Relaxed structures: Lu2TaNbO8

One point defect at a time was put into Lu2TaNbO8: O vacancy (site 4 of 4); Lu vacancy (site 2 of 2). The perfect cell has 24 atoms. Its lattice was held, and the atoms relaxed.

Lu2TaNbO8 (P2), relaxed in HSE06:
{"group": "P2", "cell": {"a": 5.058, "b": 5.428, "c": 5.234, "beta": 95.97}, "sites": [["Lu", "1a", 0, 0.7659, 0], ["Lu", "1b", 0, 0.233, 0.5], ["Nb", "1c", 0.5, 0.2998, 0], ["O", "2e", 0.2485, 0.0859, 0.8467], ["O", "2e", 0.2491, 0.9163, 0.345], ["O", "2e", 0.2646, 0.5667, 0.7455], ["O", "2e", 0.2695, 0.4339, 0.2469], ["Ta", "1d", 0.5, 0.6955, 0.5]]}

A neutral O vacancy (site 4 of 4) in Lu2TaNbO8 (P2), 24-atom cell, relaxed in HSE06:
23
Lattice="4.5288 0 5.1922 -5.0579 5.4282 0.015 -5.0579 -5.4282 0.015" pbc="T T T"
Nb -2.525 1.606 0.011
Nb -7.5 1.523 0.126
O -1.364 0.427 0.84
O -3.824 2.397 1.235
O -3.81 -3.046 1.261
O -6.512 -2.374 1.376
O -1.444 -2.428 1.395
O 1.147 -0.349 1.72
O -3.995 -0.443 1.793
Ta -2.811 -1.652 2.611
Lu -0.277 1.294 2.611
Ta -2.817 3.821 2.581
Lu -5.277 1.302 2.657
O -6.658 -0.443 3.429
O -1.662 -0.436 3.487
O 0.824 -2.266 3.679
O -4.143 -2.366 3.845
O -1.775 -3.07 3.961
O -1.812 2.348 4.008
O -4.208 0.457 4.435
O 0.808 0.458 4.394
Lu -0.487 -1.335 5.18
Lu -0.531 4.16 5.199

A neutral O vacancy (site 4 of 4) in Lu2TaNbO8 (P2), 24-atom cell, relaxed in PBEsol:
23
Lattice="4.5098 0 5.1735 -5.0443 5.3503 0.0215 -5.0443 -5.3503 0.0215" pbc="T T T"
Nb -2.513 1.564 0.014
Nb -7.474 1.476 0.125
O -1.365 0.357 0.859
O -3.807 -2.983 1.22
O -3.829 2.392 1.203
O -6.472 -2.376 1.418
O -1.427 -2.433 1.421
O 1.133 -0.296 1.711
O -3.998 -0.399 1.792
Ta -2.804 -1.616 2.601
Lu -5.268 1.287 2.648
Lu -0.281 1.279 2.601
Ta -2.806 3.787 2.574
O -6.638 -0.395 3.442
O -1.676 -0.38 3.503
O 0.818 -2.252 3.653
O -4.148 -2.352 3.806
O -1.756 -3.002 3.982
O -1.796 2.34 4.027
O -4.213 0.416 4.422
O 0.787 0.414 4.376
Lu -0.501 -1.318 5.172
Lu -0.536 4.082 5.19

A neutral O vacancy (site 4 of 4) in Lu2TaNbO8 (P2), 24-atom cell, relaxed in r2SCAN:
23
Lattice="4.5316 0 5.2033 -5.0546 5.3846 0.0094 -5.0546 -5.3846 0.0094" pbc="T T T"
Nb -2.52 1.566 0.009
Nb -7.498 1.477 0.115
O -1.361 0.379 0.863
O -3.816 -3.007 1.227
O -3.831 2.396 1.203
O -6.488 -2.374 1.406
O -1.432 -2.427 1.427
O 1.165 -0.311 1.707
O -3.99 -0.409 1.777
Ta -2.806 -1.618 2.608
Lu -5.275 1.297 2.646
Lu -0.274 1.293 2.613
Ta -2.806 3.809 2.581
O -6.654 -0.41 3.441
O -1.672 -0.4 3.516
O 0.825 -2.258 3.665
O -4.147 -2.357 3.812
O -1.755 -3.032 3.993
O -1.793 2.343 4.038
O -4.216 0.427 4.415
O 0.807 0.424 4.383
Lu -0.483 -1.332 5.189
Lu -0.525 4.111 5.205

A neutral Lu vacancy (site 2 of 2) in Lu2TaNbO8 (P2), 24-atom cell, spin-polarized, relaxed in HSE06:
23
Lattice="4.5288 0 5.1922 -5.0579 5.4282 0.015 -5.0579 -5.4282 0.015" pbc="T T T"
Lu -5.058 4.175 0.015
Nb -7.626 1.55 0.148
O -1.259 0.493 0.737
O -6.502 0.431 0.967
O -1.396 -2.368 1.338
O -3.659 2.411 1.272
O -3.79 -3.144 1.428
O -6.626 -2.396 1.387
O 0.987 -0.441 1.803
O -3.739 -0.295 1.928
Ta -2.793 -1.793 2.611
Lu -5.257 1.251 2.599
Lu -0.33 1.251 2.623
Ta -2.793 3.925 2.611
O -1.848 -0.295 3.294
O -6.574 -0.441 3.419
O -1.797 -3.144 3.794
O 1.039 -2.396 3.835
O -4.191 -2.368 3.885
O -1.928 2.411 3.95
O 0.915 0.431 4.256
O -4.328 0.493 4.485
Nb 2.039 1.55 5.075

A neutral Lu vacancy (site 2 of 2) in Lu2TaNbO8 (P2), 24-atom cell, spin-polarized, relaxed in PBEsol:
23
Lattice="4.5098 0 5.1735 -5.0443 5.3503 0.0215 -5.0443 -5.3503 0.0215" pbc="T T T"
Lu -5.044 4.066 0.021
Nb -7.574 1.537 0.083
O -1.261 0.405 0.755
O -6.468 0.397 0.964
O -3.864 2.399 1.14
O -3.755 -3.033 1.351
O -1.379 -2.334 1.413
O -1.557 2.854 1.479
O 1.039 -0.396 1.772
O -3.719 -0.188 1.894
Ta -2.789 -1.714 2.608
Lu -5.284 1.278 2.616
Lu -0.294 1.278 2.6
Ta -2.789 3.781 2.608
O -1.86 -0.188 3.323
O -6.618 -0.396 3.445
O -4.021 2.854 3.737
O -4.199 -2.334 3.804
O -1.823 -3.033 3.865
O -1.714 2.399 4.076
O 0.889 0.397 4.252
O -4.317 0.405 4.462
Nb 1.995 1.537 5.133
